Computed properties of Sc4AsSbPBi (P2/m)

This crystal was built from Sc4AsSb2Bi (P2/m) by replacing 50% of the Sb by P in an ordered pattern.

Our DFT code relaxed the cell in r2SCAN, with our DFT code's soft PAW datasets, plane waves to 500 eV, Gaussian smearing of 0.1 eV. A copy was also relaxed with the hybrid HSE06 (our DFT code), PBEsol (our DFT code) and the machine-learned potential PET-MAD-S 1.6.

Computing times, on virtual CPUs of a shared AMD EPYC server
Method | k-points | One run
r2SCAN (our DFT code) | 6×10×6 | 2.3 min on 1 CPU
PBEsol (our DFT code) | 6×10×6 | 82 s on 1 CPU
r2SCAN+rVV10 (VASP) | 6×10×6 | not given
SCAN+rVV10 (VASP) | 6×10×6 | not given
HSE06 (our DFT code) | 5×8×5 | 66 s on 6 CPUs
PET-MAD-S 1.6 | n/a | under 1 s on 1 CPU
One run is the wall time to compute the 8-atom cell from scratch, at fixed geometry with those k-points, plus any analysis of its bands, orbitals and charges, which differs between methods.

The formation energy's elemental references include orthorhombic P. HSE06 tends to make a metal's bands too wide and its moments too large, so a GGA is often nearer to measurement. The density of states is a broadened average over interpolated bands, and can be 20% or more from the value at the Fermi level itself.

The crystal is monoclinic, P2/m (No. 10), with a = 6.969 Å, b = 4.022 Å, c = 6.979 Å, β = 109.5°. Its sites are Sc 2m (0.247, 0, 0.743), 2n (0.250, 1/2, 0.258); As 1e (1/2, 1/2, 0); P 1f (0, 1/2, 1/2); Sb 1g (1/2, 0, 1/2); Bi 1a (0, 0, 0).

Property | r2SCAN | HSE06 | PBEsol | PET-MAD-S 1.6
Formation energy (eV/atom) | −1.211 | −1.210 | −1.057 | −1.209
Volume per atom (Å³) | 23.04 | 22.90 | 22.21 | 23.00
Bulk modulus (GPa) | n/a | n/a | 80 | 76
Density of states within 0.4 eV of E_F (states/eV per atom) | 0.14 | 0.10 | 0.18 | n/a
Shear modulus (GPa) | n/a | n/a | 44 | 50
Debye temperature from elasticity (K) | n/a | n/a | 327 | 348

It has no band gap in r2SCAN, and the states at the Fermi level are mainly Sc d. It has none in HSE06 either.

At 0 K, r2SCAN finds no imaginary vibration at the zone centre. Its r2SCAN energy of mixing from Sc4AsSb2Bi and Sc4AsP2Bi in the P2/m structure is +75 meV/atom.